Relaxed structures from a DFT study of N on O's site in ZrO2 (P21/c); threefold O site

They can include metastable forms, forms that only their symmetry keeps from distorting, and reference structures, such as a clean host or a free molecule. Many lattices were held, and may come from another functional.

A supercell with the defect (1 N, 47 O and 24 Zr atoms, charge -1), relaxed in r2SCAN:
72
Lattice="6.0116 -5.229 -5.2649 6.0116 5.229 -5.2649 9.4467 0 5.2437" pbc="T T T"
Zr 12.957 0.247 -8.951
O 11.27 1.35 -8.031
O 11.816 -1.369 -7.791
O 8.509 0.854 -7.069
N 13.652 0.857 -7.068
Zr 10.269 -0.209 -6.804
Zr 15.362 -0.194 -6.814
Zr 7.351 -2.835 -6.373
Zr 7.343 2.398 -6.362
O 14.255 -1.801 -6.106
O 9.085 -1.738 -6.097
O 9.086 3.468 -6.109
O 10.911 1.264 -5.375
O 16.08 1.28 -5.38
O 6.259 -1.266 -5.158
O 11.414 -1.267 -5.159
O 6.247 3.949 -5.156
O 16.563 -1.274 -5.15
O 8.117 -3.48 -4.483
O 8.095 1.744 -4.444
O 13.217 1.8 -4.389
Zr 9.838 -2.394 -4.174
Zr 14.984 -2.397 -4.178
Zr 9.848 2.834 -4.169
Zr 14.98 2.844 -4.17
Zr 17.214 0.22 -3.755
Zr 6.915 0.214 -3.741
Zr 12.07 0.23 -3.75
O 8.651 -0.876 -3.458
O 18.949 -0.867 -3.485
O 13.812 -0.848 -3.487
O 8.666 4.347 -3.489
O 10.509 -3.878 -2.762
O 5.34 1.336 -2.755
O 10.485 1.343 -2.751
O 15.636 1.35 -2.757
O 5.828 -1.349 -2.535
O 10.979 -1.345 -2.529
O 16.123 -1.344 -2.535
O 11.004 3.87 -2.543
O 12.82 -4.368 -1.803
O 2.521 0.866 -1.816
O 7.66 0.858 -1.817
O 12.805 0.855 -1.808
Zr 4.259 -0.227 -1.532
Zr 9.403 -0.223 -1.534
Zr 14.551 -0.217 -1.546
Zr 6.504 -2.87 -1.124
Zr 11.635 -2.839 -1.116
Zr 6.488 2.393 -1.112
Zr 11.628 2.408 -1.121
O 13.377 -1.752 -0.854
O 8.223 -1.716 -0.802
O 13.374 3.478 -0.847
O 15.219 -3.946 -0.137
O 4.91 1.279 -0.129
O 10.061 1.265 -0.123
O 15.209 1.262 -0.133
O 10.562 -1.263 0.1
O 5.37 -1.235 0.114
O 12.382 -3.474 0.809
O 7.228 1.753 0.825
O 12.387 1.752 0.807
Zr 14.127 -2.399 1.08
Zr 14.129 2.839 1.081
Zr 6.053 0.211 1.526
Zr 11.216 0.222 1.508
O 12.949 -0.863 1.78
O 7.811 -0.841 1.806
O 9.64 1.347 2.502
O 10.126 -1.345 2.729
Zr 8.553 -0.216 3.734

A supercell with the defect (1 N, 95 O and 48 Zr atoms, charge -1), relaxed in r2SCAN:
144
Lattice="-4.2939 10.4579 -5.2507 -4.2939 -10.4579 -5.2507 -6.8705 0 10.5227" pbc="T T T"
Zr -7.656 0.246 -8.923
O -8.794 -1.369 -7.766
O -6.944 -4.387 -7.044
N -6.963 0.851 -7.034
Zr -10.338 -0.21 -6.773
Zr -8.109 -2.835 -6.351
Zr -8.097 2.36 -6.36
O -6.35 -1.811 -6.088
O -6.378 3.515 -6.041
O -4.538 -9.178 -5.367
O -4.533 -3.967 -5.363
O -4.537 6.494 -5.362
O -9.705 1.268 -5.343
O -4.522 1.281 -5.349
O -9.198 -1.269 -5.136
O -7.374 -3.473 -4.409
O -7.396 1.803 -4.359
O -7.367 6.981 -4.424
Zr -5.624 -2.397 -4.152
Zr -5.627 -7.627 -4.147
Zr -10.774 -2.393 -4.145
Zr -5.632 2.839 -4.144
Zr -5.621 8.068 -4.148
Zr -8.542 -5.013 -3.718
Zr -3.391 -5.014 -3.727
Zr -8.539 0.228 -3.729
Zr -3.391 0.216 -3.728
Zr -3.388 5.447 -3.727
Zr -8.544 5.452 -3.721
O -6.794 -0.846 -3.464
O -6.808 -6.091 -3.446
O -11.951 -0.858 -3.446
O -6.801 4.385 -3.435
O -5.049 -9.108 -2.75
O -10.119 -3.883 -2.728
O -4.965 -3.885 -2.738
O -10.12 1.348 -2.724
O -4.967 1.343 -2.731
O -4.965 6.567 -2.736
O -4.48 -6.572 -2.519
O -9.63 -1.348 -2.511
O -4.484 -1.347 -2.505
O -9.636 3.884 -2.492
O -4.484 3.877 -2.51
O -7.798 -4.375 -1.786
O -2.637 -4.353 -1.807
O -7.807 0.845 -1.778
O -12.942 0.861 -1.794
O -2.642 0.862 -1.796
O -7.799 6.092 -1.78
Zr -6.048 -5.453 -1.516
Zr -11.205 -0.22 -1.515
Zr -6.057 -0.216 -1.52
Zr -6.056 5.013 -1.518
Zr -8.97 -2.835 -1.097
Zr -3.819 -2.831 -1.1
Zr -8.973 2.393 -1.089
Zr -3.821 2.393 -1.099
Zr -8.969 7.629 -1.088
O -7.235 -6.985 -0.823
O -12.375 -1.764 -0.824
O -7.229 -1.76 -0.829
O -2.09 -1.741 -0.82
O -7.233 3.472 -0.82
O -2.084 3.474 -0.83
O -7.232 8.706 -0.816
O -10.542 -3.965 -0.101
O -5.397 -3.944 -0.113
O -10.547 1.265 -0.099
O -5.404 1.269 -0.108
O -10.545 6.497 -0.098
O -5.397 6.498 -0.105
O -10.062 -6.497 0.126
O -4.944 -6.461 0.139
O -10.055 -1.269 0.112
O -4.914 -1.261 0.12
O -10.063 3.961 0.133
O -4.914 3.962 0.119
O -8.229 -8.697 0.84
O -13.374 -3.479 0.847
O -8.226 -3.471 0.836
O -13.359 1.754 0.807
O -8.228 1.757 0.842
O -3.088 1.759 0.83
O -8.225 6.986 0.844
Zr -6.478 -7.621 1.111
Zr -11.626 -2.398 1.117
Zr -6.484 -2.396 1.107
Zr -11.638 2.833 1.12
Zr -6.488 2.831 1.11
Zr -9.4 -5.009 1.54
Zr -9.406 0.21 1.542
Zr -4.248 0.218 1.533
Zr -9.404 5.451 1.544
O -7.663 -6.086 1.812
O -12.794 -0.872 1.787
O -7.653 -0.856 1.804
O -2.523 -0.869 1.806
O -12.817 4.361 1.826
O -7.662 4.371 1.809
O -10.983 -3.89 2.531
O -5.824 -3.88 2.52
O -5.827 1.348 2.521
O -10.959 1.353 2.527
O -10.974 6.584 2.531
O -10.462 -1.361 2.732
O -5.341 -1.349 2.75
O -5.343 3.881 2.748
O -10.489 -6.575 2.752
O -10.492 3.887 2.762
O -10.487 9.117 2.756
O -8.654 -4.356 3.462
O -3.515 0.849 3.468
O -8.647 0.861 3.467
O -8.657 6.086 3.472
Zr -12.066 -5.451 3.747
Zr -6.917 -5.444 3.741
Zr -12.12 -0.191 3.735
Zr -6.914 -0.219 3.739
Zr -6.917 5.01 3.74
Zr -12.069 5.008 3.755
Zr -9.829 -8.067 4.166
Zr -9.842 -2.82 4.164
Zr -9.833 2.39 4.171
Zr -4.675 2.394 4.16
Zr -9.834 7.634 4.174
O -8.09 -6.971 4.437
O -8.09 -1.751 4.441
O -8.088 3.473 4.44
O -6.252 1.266 5.15
O -10.92 -6.497 5.378
O -10.915 -1.274 5.399
O -5.769 -1.268 5.378
O -10.907 3.963 5.388
O -10.929 9.177 5.378
O -9.078 -3.481 6.091
O -9.07 1.744 6.096
Zr -7.348 -2.394 6.37
Zr -7.34 2.832 6.368
Zr -5.104 0.22 6.786
O -8.519 -0.864 7.076
O -8.518 4.363 7.068
O -6.679 1.346 7.779
Zr -7.766 -0.216 9.011

A supercell with the defect (1 N, 47 O and 24 Zr atoms, charge -1), relaxed in HSE06:
72
Lattice="5.9601 -5.2327 -5.182 5.9601 5.2327 -5.182 9.4124 0 5.2144" pbc="T T T"
Zr 12.855 0.241 -8.798
O 11.182 1.357 -7.892
O 11.722 -1.377 -7.67
O 8.419 0.823 -6.93
N 13.519 0.809 -6.9
Zr 10.191 -0.205 -6.692
Zr 15.252 -0.19 -6.68
Zr 7.29 -2.833 -6.271
Zr 7.283 2.404 -6.261
O 9.036 -1.772 -6.022
O 14.181 -1.841 -6.016
O 9.036 3.439 -6.032
O 10.831 1.263 -5.266
O 15.973 1.278 -5.253
O 6.205 -1.261 -5.086
O 11.332 -1.263 -5.069
O 6.194 3.956 -5.082
O 16.453 -1.269 -5.043
O 8.03 -3.442 -4.368
O 8.013 1.781 -4.335
O 13.106 1.836 -4.265
Zr 9.769 -2.398 -4.093
Zr 14.887 -2.403 -4.081
Zr 9.779 2.834 -4.088
Zr 14.881 2.842 -4.072
Zr 6.865 0.211 -3.671
Zr 11.995 0.227 -3.667
Zr 17.108 0.217 -3.651
O 8.614 -0.84 -3.417
O 13.747 -0.816 -3.428
O 18.853 -0.835 -3.407
O 8.633 4.392 -3.449
O 10.44 -3.875 -2.683
O 5.303 1.341 -2.696
O 10.42 1.348 -2.676
O 15.543 1.356 -2.663
O 5.788 -1.354 -2.495
O 10.91 -1.349 -2.472
O 16.025 -1.35 -2.459
O 10.934 3.868 -2.483
O 2.48 0.834 -1.758
O 12.721 -4.404 -1.712
O 7.589 0.823 -1.741
O 12.709 0.824 -1.72
Zr 4.231 -0.223 -1.502
Zr 9.346 -0.219 -1.487
Zr 14.465 -0.213 -1.481
Zr 6.467 -2.873 -1.088
Zr 11.568 -2.837 -1.062
Zr 6.451 2.399 -1.076
Zr 11.562 2.412 -1.068
O 8.2 -1.756 -0.796
O 13.321 -1.785 -0.827
O 13.32 3.447 -0.82
O 15.135 -3.954 -0.077
O 4.884 1.276 -0.101
O 10.008 1.261 -0.079
O 15.127 1.259 -0.071
O 10.504 -1.26 0.126
O 5.341 -1.231 0.121
O 12.295 -3.443 0.867
O 7.169 1.79 0.868
O 12.301 1.785 0.865
Zr 14.052 -2.403 1.112
Zr 14.054 2.836 1.113
Zr 6.025 0.208 1.53
Zr 11.161 0.219 1.531
O 7.795 -0.806 1.781
O 12.906 -0.83 1.777
O 9.597 1.353 2.513
O 10.078 -1.35 2.722
Zr 8.517 -0.212 3.716

A supercell with the defect (1 N, 47 O and 24 Zr atoms, charge -1), relaxed in PBEsol:
72
Lattice="5.9911 -5.2155 -5.237 5.9911 5.2155 -5.237 9.3928 0 5.191" pbc="T T T"
Zr 12.904 0.251 -8.907
O 11.222 1.351 -7.985
O 11.781 -1.368 -7.765
O 8.473 0.834 -7.016
N 13.583 0.827 -7.015
Zr 10.24 -0.214 -6.775
Zr 15.307 -0.201 -6.792
Zr 12.456 2.346 -6.363
Zr 7.321 -2.832 -6.337
Zr 7.314 2.387 -6.328
O 9.061 -1.752 -6.087
O 14.207 -1.817 -6.105
O 9.062 3.443 -6.096
O 16.004 1.275 -5.36
O 10.858 1.26 -5.346
O 11.376 -1.261 -5.151
O 16.498 -1.267 -5.151
O 6.245 -1.259 -5.142
O 6.234 3.942 -5.137
O 8.074 -3.448 -4.441
O 8.055 1.76 -4.409
O 13.15 1.815 -4.364
Zr 9.804 -2.381 -4.163
Zr 14.925 -2.385 -4.175
Zr 9.814 2.833 -4.157
Zr 14.918 2.841 -4.169
Zr 17.134 0.226 -3.755
Zr 6.883 0.22 -3.725
Zr 12.015 0.235 -3.743
O 8.625 -0.852 -3.467
O 13.761 -0.828 -3.502
O 18.873 -0.847 -3.508
O 8.641 4.36 -3.498
O 10.454 -3.865 -2.75
O 15.56 1.349 -2.756
O 5.312 1.336 -2.736
O 10.432 1.342 -2.741
O 16.058 -1.343 -2.553
O 10.963 3.858 -2.551
O 5.813 -1.347 -2.537
O 10.939 -1.343 -2.539
O 12.753 -4.375 -1.796
O 2.503 0.846 -1.789
O 7.618 0.836 -1.8
O 12.739 0.836 -1.802
Zr 14.49 -0.221 -1.562
Zr 4.247 -0.231 -1.532
Zr 9.366 -0.229 -1.542
Zr 11.576 -2.837 -1.126
Zr 6.454 2.381 -1.114
Zr 11.569 2.395 -1.131
O 13.323 -1.764 -0.887
O 13.321 3.451 -0.881
O 8.195 -1.735 -0.832
O 15.14 -3.938 -0.153
O 4.88 1.273 -0.127
O 10.006 1.259 -0.131
O 15.13 1.257 -0.149
O 10.518 -1.258 0.073
O 5.355 -1.232 0.095
O 12.314 -3.447 0.799
O 7.183 1.769 0.824
O 12.318 1.765 0.796
Zr 14.064 -2.386 1.045
Zr 14.065 2.837 1.046
Zr 6.017 0.217 1.506
Zr 11.154 0.227 1.481
O 12.892 -0.843 1.73
O 7.78 -0.819 1.76
O 9.583 1.346 2.477
O 10.08 -1.343 2.683
Zr 8.511 -0.22 3.69
